Relaxed structures: CrCuAl2

One point defect at a time was put into CrCuAl2: Cu-on-Al antisite; Cr vacancy; Al-on-Cr antisite. The perfect cell has 32 atoms. Its lattice was held, and the atoms relaxed.

CrCuAl2 (P4/mmm), spin-polarized, relaxed in r2SCAN:
{"group": "P4/mmm", "cell": {"a": 4.083, "c": 3.215}, "sites": [["Al", "2e", 0, 0.5, 0.5], ["Cr", "1a", 0, 0, 0], ["Cu", "1c", 0.5, 0.5, 0]]}

CrCuAl2 (P4/mmm), spin-polarized, relaxed in r2SCAN+rVV10:
{"group": "P4/mmm", "cell": {"a": 4.079, "c": 3.192}, "sites": [["Al", "2e", 0, 0.5, 0.5], ["Cr", "1a", 0, 0, 0], ["Cu", "1c", 0.5, 0.5, 0]]}

A neutral Cu-on-Al antisite in CrCuAl2 (P4/mmm), 32-atom cell, spin-polarized, relaxed in r2SCAN:
{"group": "Immm", "cell": {"a": 8.167, "b": 8.167, "c": 12.86}, "sites": [["Al", "2a", 0, 0, 0], ["Al", "2c", 0, 0, 0.5], ["Al", "2d", 0, 0.5, 0], ["Al", "4i", 0, 0, 0.2505], ["Al", "4j", 0, 0.5, 0.2489], ["Al", "8k", 0.25, 0.25, 0.25], ["Al", "8n", 0.2468, 0.2522, 0.5], ["Cr", "8m", 0.2491, 0, 0.3751], ["Cr", "8m", 0.2492, 0.5, 0.3731], ["Cu", "2b", 0, 0.5, 0.5], ["Cu", "8l", 0, 0.2499, 0.1231], ["Cu", "8l", 0, 0.2523, 0.3765]]}

A neutral Cu-on-Al antisite in CrCuAl2 (P4/mmm), 32-atom cell, spin-polarized, relaxed in PBEsol:
{"group": "Immm", "cell": {"a": 7.844, "b": 7.844, "c": 13.323}, "sites": [["Al", "2b", 0, 0.5, 0.5], ["Al", "2c", 0, 0, 0.5], ["Al", "2d", 0, 0.5, 0], ["Al", "4i", 0, 0, 0.251], ["Al", "4j", 0, 0.5, 0.2475], ["Al", "8k", 0.25, 0.25, 0.25], ["Al", "8n", 0.2453, 0.245, 0], ["Cr", "8m", 0.2489, 0.5, 0.3724], ["Cr", "8m", 0.2499, 0, 0.3763], ["Cu", "2a", 0, 0, 0], ["Cu", "8l", 0, 0.2455, 0.1242], ["Cu", "8l", 0, 0.2511, 0.3757]]}

A neutral Cu-on-Al antisite in CrCuAl2 (P4/mmm), 32-atom cell, spin-polarized, relaxed in r2SCAN+rVV10:
{"group": "Immm", "cell": {"a": 8.158, "b": 8.158, "c": 12.77}, "sites": [["Al", "2b", 0, 0.5, 0.5], ["Al", "2c", 0, 0, 0.5], ["Al", "2d", 0, 0.5, 0], ["Al", "4i", 0, 0, 0.2511], ["Al", "4j", 0, 0.5, 0.2494], ["Al", "8k", 0.25, 0.25, 0.25], ["Al", "8n", 0.2469, 0.2479, 0], ["Cr", "8m", 0.2491, 0.5, 0.1249], ["Cr", "8m", 0.2491, 0, 0.1269], ["Cu", "2a", 0, 0, 0], ["Cu", "8l", 0, 0.2475, 0.1234], ["Cu", "8l", 0, 0.25, 0.3769]]}

A neutral Cr vacancy in CrCuAl2 (P4/mmm), 32-atom cell, spin-polarized, relaxed in r2SCAN:
{"group": "I4/mmm", "cell": {"a": 8.167, "c": 12.86}, "sites": [["Al", "16n", 0, 0.2439, 0.1196], ["Al", "16n", 0, 0.2525, 0.376], ["Cr", "2b", 0, 0, 0.5], ["Cr", "4c", 0, 0.5, 0], ["Cr", "4d", 0, 0.5, 0.25], ["Cr", "4e", 0, 0, 0.2538], ["Cu", "8f", 0.25, 0.25, 0.25], ["Cu", "8h", 0.2461, 0.2461, 0.5]]}

A neutral Cr vacancy in CrCuAl2 (P4/mmm), 32-atom cell, spin-polarized, relaxed in PBEsol:
{"group": "I4/mmm", "cell": {"a": 7.844, "c": 13.323}, "sites": [["Al", "16n", 0, 0.2467, 0.12], ["Al", "16n", 0, 0.2502, 0.3742], ["Cr", "2b", 0, 0, 0.5], ["Cr", "4c", 0, 0.5, 0], ["Cr", "4d", 0, 0.5, 0.25], ["Cr", "4e", 0, 0, 0.2479], ["Cu", "8f", 0.25, 0.25, 0.25], ["Cu", "8h", 0.2437, 0.2437, 0.5]]}

A neutral Cr vacancy in CrCuAl2 (P4/mmm), 32-atom cell, spin-polarized, relaxed in r2SCAN+rVV10:
{"group": "I4/mmm", "cell": {"a": 8.158, "c": 12.77}, "sites": [["Al", "16n", 0, 0.2436, 0.1196], ["Al", "16n", 0, 0.2525, 0.3759], ["Cr", "2b", 0, 0, 0.5], ["Cr", "4c", 0, 0.5, 0], ["Cr", "4d", 0, 0.5, 0.25], ["Cr", "4e", 0, 0, 0.254], ["Cu", "8f", 0.25, 0.25, 0.25], ["Cu", "8h", 0.2459, 0.2459, 0.5]]}

A neutral Al-on-Cr antisite in CrCuAl2 (P4/mmm), 32-atom cell, spin-polarized, relaxed in r2SCAN:
{"group": "I4/mmm", "cell": {"a": 8.167, "c": 12.86}, "sites": [["Al", "2a", 0, 0, 0], ["Al", "16n", 0, 0.2502, 0.3762], ["Al", "16n", 0, 0.2538, 0.1275], ["Cr", "2b", 0, 0, 0.5], ["Cr", "4c", 0, 0.5, 0], ["Cr", "4d", 0, 0.5, 0.25], ["Cr", "4e", 0, 0, 0.2516], ["Cu", "8f", 0.25, 0.25, 0.25], ["Cu", "8h", 0.2471, 0.2471, 0]]}

A neutral Al-on-Cr antisite in CrCuAl2 (P4/mmm), 32-atom cell, spin-polarized, relaxed in PBEsol:
{"group": "I4/mmm", "cell": {"a": 7.844, "c": 13.323}, "sites": [["Al", "2a", 0, 0, 0], ["Al", "16n", 0, 0.2504, 0.3763], ["Al", "16n", 0, 0.2567, 0.1285], ["Cr", "2b", 0, 0, 0.5], ["Cr", "4c", 0, 0.5, 0], ["Cr", "4d", 0, 0.5, 0.25], ["Cr", "4e", 0, 0, 0.2505], ["Cu", "8f", 0.25, 0.25, 0.25], ["Cu", "8h", 0.2474, 0.2474, 0]]}

A neutral Al-on-Cr antisite in CrCuAl2 (P4/mmm), 32-atom cell, spin-polarized, relaxed in r2SCAN+rVV10:
{"group": "I4/mmm", "cell": {"a": 8.158, "c": 12.77}, "sites": [["Al", "2a", 0, 0, 0], ["Al", "16n", 0, 0.2502, 0.3762], ["Al", "16n", 0, 0.254, 0.1275], ["Cr", "2b", 0, 0, 0.5], ["Cr", "4c", 0, 0.5, 0], ["Cr", "4d", 0, 0.5, 0.25], ["Cr", "4e", 0, 0, 0.2516], ["Cu", "8f", 0.25, 0.25, 0.25], ["Cu", "8h", 0.2473, 0.2473, 0]]}
